Crystal record: Eu2Ni9Cu3P7 (P-6)

The starting structure is that of Er2Ni12P7 (P-6), with Er replaced by Eu, and the Ni on one of its sites replaced by Cu.

VASP relaxed the atoms and the lattice in PBE+U, with PBE PAW potentials (P, Ni_pv, Cu, Eu), a 520 eV cutoff, Gaussian smearing of 0.1 eV, U = 6 eV on Eu f and 3×3×7 k-points along the computed cell's own vectors. The spins are collinear and spin–orbit coupling is left out, so no moment has an orbital part. An atom's moment is the part within a sphere round it, so the atoms' moments needn't add up to the cell's. In a test, a search of spin orders like the one below ended with antiparallel spins for three in four known antiferromagnets, and with parallel ones for seven in eight ferromagnets.

Computing times, on virtual CPUs of a shared Intel Xeon server
Method | k-points | Work | Runs | Total CPU time
PBE+U (VASP) | 3×3×7 | 1 cell of 21 atoms, relaxed | 6 | 27 h
A total includes any relaxation, mostly from another method's geometry, and further runs for band edges, spin states, other properties or references, whose cells and meshes can differ.

The PBE+U formation energy is against the pure elements, each relaxed by the same method, and has no fitted corrections. In a test on known compounds, such values lay typically 0.05 eV per atom from measured enthalpies, and over 0.18 in one case of ten. It doesn't show whether the crystal is stable against other compounds.

The crystal is hexagonal (P-6). Its 21-atom cell in fractional coordinates:
a, b, c = 9.198, 9.198, 3.771 Å; α, β, γ = 90°, 90°, 120°
P 0.0679 0.6334 0.5
P 0.5655 0.9321 0.5
P 0.3666 0.4345 0.5
P 0.7797 0.7323 0
P 0.9526 0.2203 0
P 0.2677 0.0474 0
P 0.6667 0.3333 0.5
Ni 0.815 0.6045 0.5
Ni 0.7895 0.185 0.5
Ni 0.3955 0.2105 0.5
Ni 0.0498 0.7617 0
Ni 0.712 0.9502 0
Ni 0.2383 0.288 0
Ni 0.8727 0.4242 0
Ni 0.5514 0.1273 0
Ni 0.5758 0.4486 0
Cu 0.0932 0.3926 0.5
Cu 0.2995 0.9068 0.5
Cu 0.6074 0.7005 0.5
Eu 0 0 0.5
Eu 0.3333 0.6667 0

Spin moments in μB, in the same order of atoms:
PBE+U: 0.01 0.01 0.01 −0.01 −0.01 −0.01 0.00 0.00 0.00 0.00 0.00 0.00 0.00 0.01 0.01 0.01 0.00 0.00 0.00 6.64 −6.66

Net spin moment of the 21-atom cell: PBE+U gives 0.04 μB
Formation energy: PBE+U gives −0.566 eV/atom
Volume: PBE+U gives 13.16 Å³ per atom

In PBE+U the state given has antiparallel spins that cancel, and no gap or one of under 0.1 eV. Its spins started with sizes of 7 μB on Eu. The crystal was first relaxed from a start with the spin of Eu opposed to those of the 3d metals, and two other patterns of signs were then tried at that geometry. The lower lay 2 meV per atom of Eu below the first state, so it was relaxed in its turn and is the one given. The first had parallel spins, with a net moment of 13.90 μB for this cell. So small a difference leaves the true order open. The relaxation kept the symmetry of the atoms and their starting spins. Any distortions of under 0.02 Å were then averaged out.